Computed properties of RhPtGe2 (Pmn21)

The starting structure is a calculated one from the Open Quantum Materials Database.

Structure relaxed by r2SCAN in our DFT code. Relaxed separately: PBEsol (our DFT code) and the machine-learned potential PET-OMat-S.

Computing times, on virtual CPUs of a shared AMD EPYC server
Method | k-points | One run
r2SCAN (our DFT code) | 10×7×6 | 2.5 min on 1 CPU
r2SCAN (GPAW) | 10×7×6 | not given
PBEsol (our DFT code) | 10×7×6 | 86 s on 1 CPU
r2SCAN+SOC (our DFT code) | 10×7×6 | 3.1 min on 2 CPUs
HSE06 (our DFT code) | 10×7×6 | 2 min on 8 CPUs
HSE03 (our DFT code) | 10×7×6 | 3.2 min on 8 CPUs
PET-OMat-S | n/a | under 1 s on 1 CPU
PBEsol+DMFT (w2dynamics) | 10×6×6 | not given
One run is the wall time to compute the 8-atom cell from scratch, at fixed geometry with those k-points, plus any analysis of its bands, orbitals and charges, which differs between methods. DMFT's k-points and times are for primitive cells, which can have fewer atoms, and one run covers its bands and all the iterations of its loop.

The density of states is a broadened average over interpolated bands, and can be 20% or more from the value at the Fermi level itself.

data_RhPtGe2
_symmetry_space_group_name_H-M 'Pmn21'
_symmetry_Int_Tables_number 31
_cell_length_a 3.627
_cell_length_b 5.555
_cell_length_c 6.242
_cell_angle_alpha 90
_cell_angle_beta 90
_cell_angle_gamma 90
loop_
_atom_site_label
_atom_site_fract_x
_atom_site_fract_y
_atom_site_fract_z
Ge1 0 0.0594 0.3825
Ge2 0 0.5638 0.7194
Rh1 0 0.2504 0.0028
Pt1 0 0.7479 0.1028

Property | r2SCAN | PBEsol | PET-OMat-S
Formation energy (eV/atom) | −0.566 | −0.591 | −0.531
Volume per atom (Å³) | 15.72 | 15.49 | 16.15
Bulk modulus (GPa) | n/a | 177 | 153
Density of states at E_F (states/eV per atom) | 0.16 | 0.19 | n/a
Shear modulus (GPa) | n/a | 78 | 61
Debye temperature from elasticity (K) | n/a | 342 | 306
Highest phonon at Γ (cm⁻¹) | n/a | 269 | 254

It has no band gap in r2SCAN. It has none in HSE06 or HSE03 either. Dynamical mean-field theory (PBEsol+DMFT in w2dynamics; U = 4.5 eV and J = 0.67 eV on Rh d) describes the paramagnet at 600 K. Such results depend on U and J. The paramagnet is a Fermi liquid. It has a mass enhancement of 1.0 and no large unscreened d moment.

At 0 K, PBEsol finds no imaginary vibration at the zone centre.